Relaxed structures: Fe2SnBiO6

One point defect at a time was put into Fe2SnBiO6: Fe vacancy (3-fold site); Bi-on-Sn antisite. The perfect cell has 40 atoms. Its lattice was held, and the atoms relaxed.

A neutral Fe vacancy (3-fold site) in Fe2SnBiO6 (R3), 40-atom cell, spin-polarized, not the ground state, relaxed in r2SCAN:
{"group": "R3", "cell": {"a": 10.904, "c": 14.251}, "sites": [["Bi", "3a", 0, 0, 0.9772], ["Bi", "9b", 0.1725, 0.8235, 0.3435], ["Fe", "3a", 0, 0, 0.2748], ["Fe", "9b", 0.0018, 0.4943, 0.7833], ["Fe", "9b", 0.0071, 0.5018, 0.273], ["O", "9b", 0.001, 0.7018, 0.0609], ["O", "9b", 0.0068, 0.3342, 0.2147], ["O", "9b", 0.0129, 0.8403, 0.2229], ["O", "9b", 0.0599, 0.2042, 0.7118], ["O", "9b", 0.1535, 0.4782, 0.727], ["O", "9b", 0.1542, 0.0195, 0.3907], ["O", "9b", 0.1561, 0.6756, 0.551], ["O", "9b", 0.1688, 0.6804, 0.2157], ["Sn", "3a", 0, 0, 0.4877], ["Sn", "9b", 0.1642, 0.8259, 0.821]]}

A neutral Fe vacancy (3-fold site) in Fe2SnBiO6 (R3), 40-atom cell, spin-polarized, not the ground state, relaxed in PBEsol:
{"group": "R3", "cell": {"a": 10.859, "c": 14.261}, "sites": [["Bi", "3a", 0, 0, 0.02], ["Bi", "9b", 0.0141, 0.5096, 0.9903], ["Fe", "3a", 0, 0, 0.7253], ["Fe", "9b", 0.1598, 0.3344, 0.5497], ["Fe", "9b", 0.1693, 0.3429, 0.0609], ["O", "9b", 0.0015, 0.34, 0.1161], ["O", "9b", 0.0083, 0.1866, 0.9364], ["O", "9b", 0.0112, 0.8248, 0.1134], ["O", "9b", 0.0125, 0.8342, 0.4508], ["O", "9b", 0.018, 0.1546, 0.6085], ["O", "9b", 0.0352, 0.6693, 0.6043], ["O", "9b", 0.1731, 0.6799, 0.4407], ["O", "9b", 0.1901, 0.4624, 0.9546], ["Sn", "3a", 0, 0, 0.512], ["Sn", "9b", 0.0043, 0.5078, 0.5108]]}

A neutral Bi-on-Sn antisite in Fe2SnBiO6 (R3), 40-atom cell, spin-polarized, not the ground state, relaxed in r2SCAN:
{"group": "R3", "cell": {"a": 10.904, "c": 14.251}, "sites": [["Bi", "3a", 0, 0, 0.0062], ["Bi", "3a", 0, 0, 0.5026], ["Bi", "9b", 0.0057, 0.5045, 0.0035], ["Fe", "3a", 0, 0, 0.2777], ["Fe", "3a", 0, 0, 0.7849], ["Fe", "9b", 0.0028, 0.5112, 0.7813], ["Fe", "9b", 0.1702, 0.8291, 0.6096], ["O", "9b", 0.0017, 0.8418, 0.2107], ["O", "9b", 0.0083, 0.8527, 0.883], ["O", "9b", 0.0155, 0.3435, 0.2167], ["O", "9b", 0.0274, 0.1725, 0.7211], ["O", "9b", 0.0479, 0.6916, 0.7215], ["O", "9b", 0.1319, 0.4597, 0.7224], ["O", "9b", 0.1352, 0.6873, 0.2212], ["O", "9b", 0.1615, 0.0552, 0.3856], ["Sn", "9b", 0.001, 0.4924, 0.4887]]}

A neutral Bi-on-Sn antisite in Fe2SnBiO6 (R3), 40-atom cell, spin-polarized, not the ground state, relaxed in PBEsol:
{"group": "R3", "cell": {"a": 10.859, "c": 14.261}, "sites": [["Bi", "3a", 0, 0, 0.4963], ["Bi", "3a", 0, 0, 0.9916], ["Bi", "9b", 0.1711, 0.8287, 0.3298], ["Fe", "3a", 0, 0, 0.2166], ["Fe", "3a", 0, 0, 0.7205], ["Fe", "9b", 0.0064, 0.5063, 0.7223], ["Fe", "9b", 0.1605, 0.8234, 0.5511], ["O", "9b", 0.0023, 0.3208, 0.4482], ["O", "9b", 0.0083, 0.2085, 0.944], ["O", "9b", 0.0138, 0.8002, 0.445], ["O", "9b", 0.0224, 0.6433, 0.6109], ["O", "9b", 0.0516, 0.162, 0.6141], ["O", "9b", 0.1541, 0.1515, 0.1135], ["O", "9b", 0.1632, 0.1576, 0.7879], ["O", "9b", 0.1739, 0.0296, 0.2776], ["Sn", "9b", 0.1614, 0.3352, 0.8421]]}
